SrRhF6 (R-3)

SrRhF6 was derived from CaRhF6 (R-3) by replacing Ca by Sr.

We optimised the atoms and lattice with plane-wave r2SCAN in our DFT code, keeping the symmetry. For comparison we relaxed it with the hybrid HSE06 (our DFT code), PBEsol (our DFT code) and the machine-learned potential SevenNet-l3i5.

Computing times, on virtual CPUs of a shared AMD EPYC server
Method | k-points | One run
r2SCAN (our DFT code) | 9×9×9 | 1.8 min on 1 CPU
PBEsol (our DFT code) | 9×9×9 | 80 s on 1 CPU
r2SCAN (our DFT code, second run) | 9×9×9 | 67 s on 1 CPU
HSE06 (our DFT code) | 7×7×7 | 64 s on 8 CPUs
HSE06 (VASP) | 5×5×5 | not given
SevenNet-l3i5 | n/a | under 1 s on 1 CPU
One run is the wall time to compute the 8-atom cell from scratch, at fixed geometry with those k-points, plus any analysis of its bands, orbitals and charges, which differs between methods.

The density of states is a broadened average over interpolated bands, and can be 20% or more from the value at the Fermi level itself. Bulk SrRhF6 was computed with parallel spins. At its relaxed geometry under PBEsol, the lower of two antiparallel starts ends within 15 meV per magnetic atom, so the true order is left open.

data_SrRhF6
_symmetry_space_group_name_H-M 'R-3'
_symmetry_Int_Tables_number 148
_cell_length_a 5.324
_cell_length_b 5.324
_cell_length_c 15.134
_cell_angle_alpha 90
_cell_angle_beta 90
_cell_angle_gamma 120
loop_
_atom_site_label
_atom_site_fract_x
_atom_site_fract_y
_atom_site_fract_z
F1 0.0302 0.3911 0.092
Sr1 0 0 0
Rh1 0 0 0.5

Property | r2SCAN | HSE06 | PBEsol | SevenNet-l3i5
Band gap (eV) | 0.38 | 2.29 | 0.00 | n/a
Formation energy (eV/atom) | −2.682 | −2.614 | −2.441 | −2.477
Spin moment per atom (μB) | 0.12 | 0.12 | 0.12 | n/a
Volume per atom (Å³) | 15.48 | 18.15 | 16.97 | 16.73
Bulk modulus (GPa) | n/a | 6 | 4 | 15
Density of states at E_F (states/eV per atom) | n/a | n/a | 0.96 | n/a
Shear modulus (GPa) | n/a | 9 | 8 | 11
Debye temperature from elasticity (K) | n/a | 195 | 186 | 221
Highest phonon at Γ (cm⁻¹) | 600 | 633 | 603 | 566

In r2SCAN the valence edge is mainly Rh d and F p; the conduction edge is mainly Rh d and F p. PBEsol+DMFT in the program w2dynamics has no result, as its self-consistent loop didn't settle.

At 0 K, r2SCAN finds no imaginary vibration at the zone centre.